Relaxed structures: VSn2S2Se4

Sheets with different numbers of (001) layers were taken from layered VSn2S2Se4, stacked as in the bulk. Indices refer to the conventional cell of the ordered crystal (C2/m). Each sheet stands free in vacuum, and its atoms and in-plane lattice relaxed.

A sheet of VSn2S2Se4 (C2/m), 1 layer, spin-polarized, unstable to distortion according to a learned potential, relaxed in PBE+D3(BJ) (GPAW):
9
Lattice="9.878 -0.0014 0 -0.6458 3.5143 0 0 0 16.2382" pbc="T T F"
Se 1.918 0.352 6.499
Se 4.993 2.734 6.482
S 8.588 1.578 6.792
V 0 0 8.119
Sn 6.421 1.18 8.126
Sn 2.811 2.333 8.112
S 0.645 1.935 9.446
Se 7.314 3.161 9.739
Se 4.239 0.779 9.757

A sheet of VSn2S2Se4 (C2/m), 2 layers, spin-polarized, relaxed in PBE+D3(BJ) (GPAW) (doubtful: the cells may differ in a second way, such as a distortion that only some of them made, so their differences needn't come from the stated change):
18
Lattice="9.8771 -0.0261 0 -0.6545 3.5618 0 0 0 21.9318" pbc="T T F"
Se 4.924 2.746 6.302
Se 1.736 0.319 6.517
S 8.608 1.582 6.873
Sn 6.355 1.168 7.921
Sn 2.748 2.346 7.93
V 9.147 3.522 8.359
S 0.632 1.957 9.496
Se 4.184 0.769 9.565
Se 7.153 3.155 9.655
Se 2.029 0.373 12.277
S 8.549 1.571 12.435
Se 4.997 2.759 12.366
V 0.034 0.006 13.573
Sn 6.434 1.182 14.002
Sn 2.827 2.36 14.011
S 0.573 1.946 15.059
Se 7.446 3.209 15.415
Se 4.257 0.782 15.63
